Relaxed structures: In2AlBN4

In In2AlBN4, every Al atom was replaced by Sc or Ga. Each began in the structure of In2AlBN4, and the atoms and the lattice relaxed within its symmetry.

In2AlBN4 (R3m), unstable to distortion according to a learned potential, relaxed in HSE06 (VASP):
{"group": "R3m", "cell": {"a": 3.2, "c": 31.727}, "sites": [["Al", "3a", 0, 0, 0.2499], ["B", "3a", 0, 0, 0.7453], ["In", "3a", 0, 0, 0.0034], ["In", "3a", 0, 0, 0.4954], ["N", "3a", 0, 0, 0.1924], ["N", "3a", 0, 0, 0.4282], ["N", "3a", 0, 0, 0.6992], ["N", "3a", 0, 0, 0.9363]]}

In2AlBN4 (R3m), unstable to distortion according to a learned potential, relaxed in PBEsol (VASP):
{"group": "R3m", "cell": {"a": 3.196, "c": 31.856}, "sites": [["Al", "3a", 0, 0, 0.75], ["B", "3a", 0, 0, 0.2545], ["In", "3a", 0, 0, 0.5049], ["In", "3a", 0, 0, 0.9969], ["N", "3a", 0, 0, 0.0638], ["N", "3a", 0, 0, 0.3005], ["N", "3a", 0, 0, 0.572], ["N", "3a", 0, 0, 0.8074]]}

In2AlBN4 (R3m), unstable to distortion according to a learned potential, relaxed in r2SCAN (VASP):
{"group": "R3m", "cell": {"a": 3.209, "c": 31.861}, "sites": [["Al", "3a", 0, 0, 0.7501], ["B", "3a", 0, 0, 0.2548], ["In", "3a", 0, 0, 0.5046], ["In", "3a", 0, 0, 0.9968], ["N", "3a", 0, 0, 0.064], ["N", "3a", 0, 0, 0.3006], ["N", "3a", 0, 0, 0.5718], ["N", "3a", 0, 0, 0.8073]]}

In2AlBN4 (R3m), unstable to distortion according to a learned potential, relaxed in SG4 (VASP):
{"group": "R3m", "cell": {"a": 3.189, "c": 31.84}, "sites": [["Al", "3a", 0, 0, 0.75], ["B", "3a", 0, 0, 0.2545], ["In", "3a", 0, 0, 0.505], ["In", "3a", 0, 0, 0.997], ["N", "3a", 0, 0, 0.0639], ["N", "3a", 0, 0, 0.3003], ["N", "3a", 0, 0, 0.5721], ["N", "3a", 0, 0, 0.8073]]}

In2ScBN4 (R3m), unstable to distortion according to a learned potential, relaxed in PBEsol (VASP):
{"group": "R3m", "cell": {"a": 3.309, "c": 32.443}, "sites": [["B", "3a", 0, 0, 0.2554], ["In", "3a", 0, 0, 0.5073], ["In", "3a", 0, 0, 0.9937], ["N", "3a", 0, 0, 0.0587], ["N", "3a", 0, 0, 0.3003], ["N", "3a", 0, 0, 0.5733], ["N", "3a", 0, 0, 0.8121], ["Sc", "3a", 0, 0, 0.7492]]}

In2ScBN4 (R3m), unstable to distortion according to a learned potential, relaxed in r2SCAN (VASP):
{"group": "R3m", "cell": {"a": 3.333, "c": 32.484}, "sites": [["B", "3a", 0, 0, 0.7442], ["In", "3a", 0, 0, 0.0066], ["In", "3a", 0, 0, 0.4928], ["N", "3a", 0, 0, 0.1877], ["N", "3a", 0, 0, 0.4269], ["N", "3a", 0, 0, 0.6995], ["N", "3a", 0, 0, 0.9414], ["Sc", "3a", 0, 0, 0.2508]]}

In2ScBN4 (R3m), unstable to distortion according to a learned potential, relaxed in SG4 (VASP):
{"group": "R3m", "cell": {"a": 3.303, "c": 32.433}, "sites": [["B", "3a", 0, 0, 0.7446], ["In", "3a", 0, 0, 0.0063], ["In", "3a", 0, 0, 0.4926], ["N", "3a", 0, 0, 0.1879], ["N", "3a", 0, 0, 0.4266], ["N", "3a", 0, 0, 0.6998], ["N", "3a", 0, 0, 0.9413], ["Sc", "3a", 0, 0, 0.2508]]}

In2GaBN4 (R3m), unstable to distortion according to a learned potential, relaxed in HSE06 (VASP):
{"group": "R3m", "cell": {"a": 3.232, "c": 31.904}, "sites": [["B", "3a", 0, 0, 0.2549], ["Ga", "3a", 0, 0, 0.7502], ["In", "3a", 0, 0, 0.5053], ["In", "3a", 0, 0, 0.9957], ["N", "3a", 0, 0, 0.0621], ["N", "3a", 0, 0, 0.3006], ["N", "3a", 0, 0, 0.572], ["N", "3a", 0, 0, 0.8092]]}

In2GaBN4 (R3m), unstable to distortion according to a learned potential, relaxed in PBEsol (VASP):
{"group": "R3m", "cell": {"a": 3.225, "c": 32.025}, "sites": [["B", "3a", 0, 0, 0.7454], ["Ga", "3a", 0, 0, 0.2498], ["In", "3a", 0, 0, 0.004], ["In", "3a", 0, 0, 0.4946], ["N", "3a", 0, 0, 0.1911], ["N", "3a", 0, 0, 0.4278], ["N", "3a", 0, 0, 0.6997], ["N", "3a", 0, 0, 0.9377]]}

In2GaBN4 (R3m), unstable to distortion according to a learned potential, relaxed in r2SCAN (VASP):
{"group": "R3m", "cell": {"a": 3.243, "c": 32.037}, "sites": [["B", "3a", 0, 0, 0.745], ["Ga", "3a", 0, 0, 0.2498], ["In", "3a", 0, 0, 0.0042], ["In", "3a", 0, 0, 0.4947], ["N", "3a", 0, 0, 0.191], ["N", "3a", 0, 0, 0.428], ["N", "3a", 0, 0, 0.6995], ["N", "3a", 0, 0, 0.9378]]}

In2GaBN4 (R3m), unstable to distortion according to a learned potential, relaxed in SG4 (VASP):
{"group": "R3m", "cell": {"a": 3.218, "c": 32.015}, "sites": [["B", "3a", 0, 0, 0.7454], ["Ga", "3a", 0, 0, 0.2498], ["In", "3a", 0, 0, 0.004], ["In", "3a", 0, 0, 0.4944], ["N", "3a", 0, 0, 0.1911], ["N", "3a", 0, 0, 0.4277], ["N", "3a", 0, 0, 0.6999], ["N", "3a", 0, 0, 0.9377]]}

In2ScBN4 (R3m), held on the lattice of In2AlBN4, relaxed in HSE06 (VASP):
{"group": "R3m", "cell": {"a": 3.2, "c": 31.727}, "sites": [["B", "3a", 0, 0, 0.7453], ["In", "3a", 0, 0, 0.0062], ["In", "3a", 0, 0, 0.4921], ["N", "3a", 0, 0, 0.1877], ["N", "3a", 0, 0, 0.4266], ["N", "3a", 0, 0, 0.7], ["N", "3a", 0, 0, 0.9417], ["Sc", "3a", 0, 0, 0.2504]]}

In2ScBN4 (R3m), held on the lattice of In2AlBN4, relaxed in PBEsol (VASP):
{"group": "R3m", "cell": {"a": 3.196, "c": 31.856}, "sites": [["B", "3a", 0, 0, 0.2545], ["In", "3a", 0, 0, 0.508], ["In", "3a", 0, 0, 0.9942], ["N", "3a", 0, 0, 0.0585], ["N", "3a", 0, 0, 0.2998], ["N", "3a", 0, 0, 0.5735], ["N", "3a", 0, 0, 0.812], ["Sc", "3a", 0, 0, 0.7496]]}

In2ScBN4 (R3m), held on the lattice of In2AlBN4, relaxed in r2SCAN (VASP):
{"group": "R3m", "cell": {"a": 3.209, "c": 31.861}, "sites": [["B", "3a", 0, 0, 0.2548], ["In", "3a", 0, 0, 0.5079], ["In", "3a", 0, 0, 0.9939], ["N", "3a", 0, 0, 0.0583], ["N", "3a", 0, 0, 0.2999], ["N", "3a", 0, 0, 0.5734], ["N", "3a", 0, 0, 0.8122], ["Sc", "3a", 0, 0, 0.7496]]}

In2ScBN4 (R3m), held on the lattice of In2AlBN4, relaxed in SG4 (VASP):
{"group": "R3m", "cell": {"a": 3.189, "c": 31.84}, "sites": [["B", "3a", 0, 0, 0.7455], ["In", "3a", 0, 0, 0.0058], ["In", "3a", 0, 0, 0.4918], ["N", "3a", 0, 0, 0.1881], ["N", "3a", 0, 0, 0.4264], ["N", "3a", 0, 0, 0.7004], ["N", "3a", 0, 0, 0.9416], ["Sc", "3a", 0, 0, 0.2503]]}
